Relaxed structures: ZnIn2S2Se2

In ZnIn2S2Se2, every S atom was replaced by O or Te. Each began in the structure of ZnIn2S2Se2, and the atoms and the lattice relaxed within its symmetry.

ZnIn2S2Se2 (C2), relaxed in PBEsol:
{"group": "C2", "cell": {"a": 7.806, "b": 11.261, "c": 5.565, "beta": 134.37}, "sites": [["In", "2a", 0, 0.503, 0], ["In", "2b", 0, 0.7582, 0.5], ["S", "4c", 0.2454, 0.3759, 0.9704], ["Se", "4c", 0.2062, 0.1376, 0.4756], ["Zn", "2a", 0, 0.9995, 0]]}

ZnIn2S2Se2 (C2), relaxed in r2SCAN:
{"group": "C2", "cell": {"a": 7.897, "b": 11.392, "c": 5.63, "beta": 134.37}, "sites": [["In", "2a", 0, 0.503, 0], ["In", "2b", 0, 0.7585, 0.5], ["S", "4c", 0.2498, 0.8782, 0.0185], ["Se", "4c", 0.2138, 0.1352, 0.4773], ["Zn", "2a", 0, 0.9994, 0]]}

ZnIn2O2Se2 (C2), relaxed in PBEsol:
{"group": "C2", "cell": {"a": 7.231, "b": 10.245, "c": 5.356, "beta": 131.74}, "sites": [["In", "2a", 0, 0.4893, 0], ["In", "2b", 0, 0.7754, 0.5], ["O", "4c", 0.2109, 0.8915, 0.9318], ["Se", "4c", 0.202, 0.1316, 0.4711], ["Zn", "2a", 0, 0.9768, 0]]}

ZnIn2O2Se2 (C2), relaxed in r2SCAN:
{"group": "C2", "cell": {"a": 7.28, "b": 10.271, "c": 5.386, "beta": 131.59}, "sites": [["In", "2a", 0, 0.4882, 0], ["In", "2b", 0, 0.7766, 0.5], ["O", "4c", 0.2084, 0.8931, 0.9258], ["Se", "4c", 0.2083, 0.1302, 0.4737], ["Zn", "2a", 0, 0.9762, 0]]}

ZnIn2Te2Se2 (C2), relaxed in HSE06:
{"group": "C2", "cell": {"a": 8.393, "b": 12.005, "c": 6.032, "beta": 134.03}, "sites": [["In", "2a", 0, 0.5096, 0], ["In", "2b", 0, 0.2477, 0.5], ["Se", "4c", 0.2492, 0.6346, 0.9832], ["Te", "4c", 0.2122, 0.8742, 0.4796], ["Zn", "2a", 0, 0.0129, 0]]}

ZnIn2Te2Se2 (C2), relaxed in r2SCAN:
{"group": "C2", "cell": {"a": 8.391, "b": 11.979, "c": 6.012, "beta": 134.04}, "sites": [["In", "2a", 0, 0.51, 0], ["In", "2b", 0, 0.2476, 0.5], ["Se", "4c", 0.2488, 0.6346, 0.9791], ["Te", "4c", 0.21, 0.874, 0.4771], ["Zn", "2a", 0, 0.0129, 0]]}
